Relaxed structures: NbWS4

Sheets with different numbers of (001) layers were taken from layered NbWS4, stacked as in the bulk. Indices refer to the conventional cell of the ordered crystal (Pm). On the hexagonal axes of the simpler crystal in which Nb and W aren't told apart, (001) is of the type {0001}. Each sheet stands free in vacuum, and its atoms and in-plane lattice relaxed.

NbWS4 (Pm), relaxed in PBE+D3(BJ) (VASP):
{"group": "Pm", "cell": {"a": 5.611, "b": 3.231, "c": 6.171, "beta": 107.68}, "sites": [["Nb", "1b", 0.504, 0.5, 0.9985], ["S", "1a", 0.5809, 0, 0.7295], ["S", "1a", 0.7601, 0, 0.2658], ["S", "1b", 0.0738, 0.5, 0.7359], ["S", "1b", 0.2486, 0.5, 0.2599], ["W", "1a", 0.9952, 0, 0.9982]]}

A sheet of NbWS4 (Pm), 1 layer, relaxed in PBE+D3(BJ) (VASP):
6
Lattice="5.6258 0 0 0 3.2414 0 0 0 16.1519" pbc="T T F"
S 1.898 0 6.498
S 4.656 1.621 6.535
W 3.72 0 8.078
Nb 0.963 1.621 8.078
S 4.656 1.621 9.621
S 1.898 0 9.658

A sheet of NbWS4 (Pm), 2 layers, relaxed in PBE+D3(BJ) (VASP):
12
Lattice="5.6168 0 0 0 3.2352 0 0 0 22.0305" pbc="T T F"
S 1.896 0 6.475
S 4.648 1.618 6.516
W 3.713 0 8.065
Nb 0.962 1.618 8.064
S 1.894 0 9.638
S 4.65 1.618 9.6
S 0.016 0 12.397
S 2.775 1.618 12.434
W 1.838 0 13.97
Nb 4.7 1.618 13.974
S 2.77 1.618 15.519
S 0.019 0 15.557
